Relaxed structures: CoGaGe

Films of CoGaGe with (110) faces were cut to different thicknesses. Each has the bulk's composition, and bare surfaces. Indices refer to the conventional cell of the ordered crystal (F-43m). The in-plane lattice was held at the bulk's, and all atoms relaxed.

CoGaGe (F-43m), relaxed in PBEsol:
{"group": "F-43m", "cell": {"a": 5.572}, "sites": [["Co", "4a", 0, 0, 0], ["Ga", "4c", 0.25, 0.25, 0.25], ["Ge", "4d", 0.25, 0.25, 0.75]]}

The (110) surface of CoGaGe (F-43m), 5.9 Å film, relaxed in r2SCAN:
9
Lattice="5.5857 0 0 0 3.9497 0 0 0 16.9397" pbc="T T F"
Ge 1.435 0 6.52
Ga 4.177 0 6.541
Co 2.751 1.975 6.517
Co 0.035 0 8.47
Ga 1.422 1.975 8.47
Ge 4.158 1.975 8.47
Ge 1.435 0 10.42
Ga 4.177 0 10.398
Co 2.751 1.975 10.423

The (110) surface of CoGaGe (F-43m), 5.9 Å film, relaxed in PBEsol:
9
Lattice="5.5716 0 0 0 3.9397 0 0 0 16.9397" pbc="T T F"
Ge 1.429 0 6.519
Ga 4.175 0 6.516
Co 2.749 1.97 6.527
Co 0.025 0 8.47
Ga 1.41 1.97 8.47
Ge 4.146 1.97 8.47
Ge 1.429 0 10.421
Ga 4.175 0 10.423
Co 2.749 1.97 10.413

The (110) surface of CoGaGe (F-43m), 7.9 Å film, relaxed in r2SCAN:
12
Lattice="5.5857 0 0 0 3.9497 0 0 0 18.9095" pbc="T T F"
Ga 4.181 0 6.498
Co 2.76 1.975 6.535
Ge 1.453 0 6.558
Ge 4.172 1.975 8.44
Co 0 0 8.47
Ga 1.398 1.975 8.469
Ga 4.191 0 10.44
Co 2.792 1.975 10.44
Ge 1.379 0 10.469
Co 5.553 0 12.375
Ga 1.389 1.975 12.412
Ge 4.246 1.975 12.352

The (110) surface of CoGaGe (F-43m), 7.9 Å film, relaxed in PBEsol:
12
Lattice="5.5716 0 0 0 3.9397 0 0 0 18.9095" pbc="T T F"
Ga 4.174 0 6.489
Ge 1.454 0 6.562
Co 2.757 1.97 6.552
Co 5.567 0 8.463
Ga 1.389 1.97 8.482
Ge 4.16 1.97 8.453
Ga 4.175 0 10.427
Co 2.781 1.97 10.447
Ge 1.374 0 10.456
Ge 4.239 1.97 12.347
Co 5.543 0 12.358
Ga 1.388 1.97 12.421

The (110) surface of CoGaGe (F-43m), 9.8 Å film, relaxed in r2SCAN:
15
Lattice="5.5857 0 0 0 3.9497 0 0 0 20.8794" pbc="T T F"
Ga 4.2 0 6.49
Co 2.76 1.975 6.506
Ge 1.44 0 6.565
Ge 4.172 1.975 8.419
Co 5.583 0 8.496
Ga 1.405 1.975 8.453
Ge 1.402 0 10.44
Ga 4.164 0 10.44
Co 2.794 1.975 10.44
Co 5.583 0 12.383
Ga 1.405 1.975 12.427
Ge 4.172 1.975 12.46
Ge 1.44 0 14.315
Ga 4.2 0 14.39
Co 2.76 1.975 14.373

The (110) surface of CoGaGe (F-43m), 9.8 Å film, relaxed in PBEsol:
15
Lattice="5.5716 0 0 0 3.9397 0 0 0 20.8794" pbc="T T F"
Ga 4.192 0 6.485
Co 2.757 1.97 6.523
Ge 1.438 0 6.569
Ge 4.162 1.97 8.431
Co 5.566 0 8.5
Ga 1.396 1.97 8.463
Ge 1.396 0 10.44
Ga 4.155 0 10.44
Co 2.786 1.97 10.44
Co 5.566 0 12.38
Ga 1.396 1.97 12.417
Ge 4.162 1.97 12.449
Ge 1.438 0 14.31
Ga 4.192 0 14.395
Co 2.757 1.97 14.357

The (110) surface of CoGaGe (F-43m), 11.8 Å film, relaxed in r2SCAN:
18
Lattice="5.5857 0 0 0 3.9497 0 0 0 22.8492" pbc="T T F"
Ge 1.453 0 6.537
Ga 4.181 0 6.499
Co 2.76 1.975 6.523
Ge 4.168 1.975 8.439
Co 0.007 0 8.457
Ga 1.408 1.975 8.466
Ge 1.401 0 10.431
Ga 4.178 0 10.415
Co 2.786 1.975 10.464
Co 5.579 0 12.386
Ga 1.385 1.975 12.434
Ge 4.194 1.975 12.418
Ge 1.375 0 14.41
Ga 4.201 0 14.384
Co 2.8 1.975 14.392
Co 5.553 0 16.326
Ge 4.246 1.975 16.312
Ga 1.388 1.975 16.35

The (110) surface of CoGaGe (F-43m), 11.8 Å film, relaxed in PBEsol:
18
Lattice="5.5716 0 0 0 3.9397 0 0 0 22.8492" pbc="T T F"
Ge 1.452 0 6.549
Ga 4.177 0 6.493
Co 2.759 1.97 6.539
Co 0.004 0 8.463
Ga 1.4 1.97 8.478
Ge 4.157 1.97 8.453
Ge 1.394 0 10.432
Ga 4.165 0 10.416
Co 2.777 1.97 10.471
Co 5.562 0 12.378
Ga 1.379 1.97 12.433
Ge 4.18 1.97 12.417
Ge 1.372 0 14.397
Ga 4.186 0 14.371
Co 2.789 1.97 14.386
Co 5.545 0 16.31
Ge 4.238 1.97 16.3
Ga 1.392 1.97 16.356
